Relaxed structures: TiHf2C2N

One point defect at a time was put into TiHf2C2N: C vacancy (next to 5 Hf and 1 Ti); N vacancy; Hf vacancy (next to 5 C and 1 N). The perfect cell has 30 atoms. Its lattice was held, and the atoms relaxed.

TiHf2C2N (I4mm), relaxed in r2SCAN (VASP):
{"group": "I4mm", "cell": {"a": 3.184, "c": 13.575}, "sites": [["C", "2a", 0, 0, 0.5012], ["C", "2a", 0, 0, 0.835], ["Hf", "2a", 0, 0, 0.337], ["Hf", "2a", 0, 0, 0.6643], ["N", "2a", 0, 0, 0.1639], ["Ti", "2a", 0, 0, 0.9986]]}

A neutral C vacancy (next to 5 Hf and 1 Ti) in TiHf2C2N (I4mm), 30-atom cell, relaxed in r2SCAN (VASP):
{"group": "I4", "cell": {"a": 7.119, "c": 13.575}, "sites": [["C", "2a", 0, 0, 0.099], ["C", "8c", 0.098, 0.297, 0.5992], ["C", "8c", 0.0981, 0.3021, 0.2656], ["Hf", "2a", 0, 0, 0.2633], ["Hf", "2a", 0, 0, 0.9438], ["Hf", "8c", 0.1027, 0.3025, 0.4352], ["Hf", "8c", 0.1039, 0.3058, 0.7635], ["N", "2a", 0, 0, 0.4369], ["N", "8c", 0.0994, 0.2983, 0.9357], ["Ti", "2a", 0, 0, 0.5903], ["Ti", "8c", 0.1047, 0.3043, 0.1014]]}

A neutral C vacancy (next to 5 Hf and 1 Ti) in TiHf2C2N (I4mm), 30-atom cell, relaxed in PBEsol (VASP):
{"group": "I4", "cell": {"a": 7.077, "c": 13.481}, "sites": [["C", "2a", 0, 0, 0.0993], ["C", "8c", 0.0975, 0.3021, 0.265], ["C", "8c", 0.0981, 0.2968, 0.5995], ["Hf", "2a", 0, 0, 0.2639], ["Hf", "2a", 0, 0, 0.9434], ["Hf", "8c", 0.1025, 0.3025, 0.4351], ["Hf", "8c", 0.1036, 0.3051, 0.764], ["N", "2a", 0, 0, 0.4371], ["N", "8c", 0.0995, 0.2983, 0.9359], ["Ti", "2a", 0, 0, 0.5898], ["Ti", "8c", 0.1045, 0.3041, 0.1011]]}

A neutral N vacancy in TiHf2C2N (I4mm), 30-atom cell, relaxed in r2SCAN (VASP):
{"group": "I4", "cell": {"a": 7.119, "c": 13.575}, "sites": [["C", "2a", 0, 0, 0.3643], ["C", "2a", 0, 0, 0.6991], ["C", "8c", 0.0987, 0.2975, 0.1983], ["C", "8c", 0.0999, 0.2995, 0.8653], ["Hf", "2a", 0, 0, 0.536], ["Hf", "2a", 0, 0, 0.8582], ["Hf", "8c", 0.102, 0.3017, 0.3633], ["Hf", "8c", 0.1052, 0.3091, 0.0353], ["N", "8c", 0.0968, 0.3015, 0.5358], ["Ti", "2a", 0, 0, 0.208], ["Ti", "8c", 0.1046, 0.3032, 0.7013]]}

A neutral N vacancy in TiHf2C2N (I4mm), 30-atom cell, relaxed in PBEsol (VASP):
{"group": "I4", "cell": {"a": 7.077, "c": 13.481}, "sites": [["C", "2a", 0, 0, 0.3638], ["C", "2a", 0, 0, 0.6994], ["C", "8c", 0.0986, 0.2974, 0.1985], ["C", "8c", 0.0998, 0.2994, 0.8649], ["Hf", "2a", 0, 0, 0.5359], ["Hf", "2a", 0, 0, 0.8584], ["Hf", "8c", 0.1021, 0.3017, 0.3639], ["Hf", "8c", 0.1051, 0.3089, 0.0352], ["N", "8c", 0.0969, 0.3018, 0.5361], ["Ti", "2a", 0, 0, 0.2081], ["Ti", "8c", 0.1047, 0.3035, 0.7009]]}

A neutral Hf vacancy (next to 5 C and 1 N) in TiHf2C2N (I4mm), 30-atom cell, relaxed in r2SCAN (VASP):
{"group": "I4", "cell": {"a": 7.119, "c": 13.575}, "sites": [["C", "2a", 0, 0, 0.3655], ["C", "2a", 0, 0, 0.695], ["C", "8c", 0.1015, 0.308, 0.8646], ["C", "8c", 0.1053, 0.3013, 0.199], ["Hf", "2a", 0, 0, 0.5332], ["Hf", "8c", 0.0975, 0.2959, 0.0334], ["Hf", "8c", 0.1091, 0.302, 0.3632], ["N", "2a", 0, 0, 0.0473], ["N", "8c", 0.1018, 0.3006, 0.5343], ["Ti", "2a", 0, 0, 0.2019], ["Ti", "8c", 0.0965, 0.2937, 0.7039]]}

A neutral Hf vacancy (next to 5 C and 1 N) in TiHf2C2N (I4mm), 30-atom cell, relaxed in PBEsol (VASP):
{"group": "I4", "cell": {"a": 7.077, "c": 13.481}, "sites": [["C", "2a", 0, 0, 0.3657], ["C", "2a", 0, 0, 0.6968], ["C", "8c", 0.1012, 0.306, 0.864], ["C", "8c", 0.1042, 0.3011, 0.1991], ["Hf", "2a", 0, 0, 0.5338], ["Hf", "8c", 0.0976, 0.296, 0.0336], ["Hf", "8c", 0.1082, 0.3018, 0.3637], ["N", "2a", 0, 0, 0.0467], ["N", "8c", 0.1012, 0.3004, 0.5349], ["Ti", "2a", 0, 0, 0.2016], ["Ti", "8c", 0.0974, 0.2951, 0.7027]]}
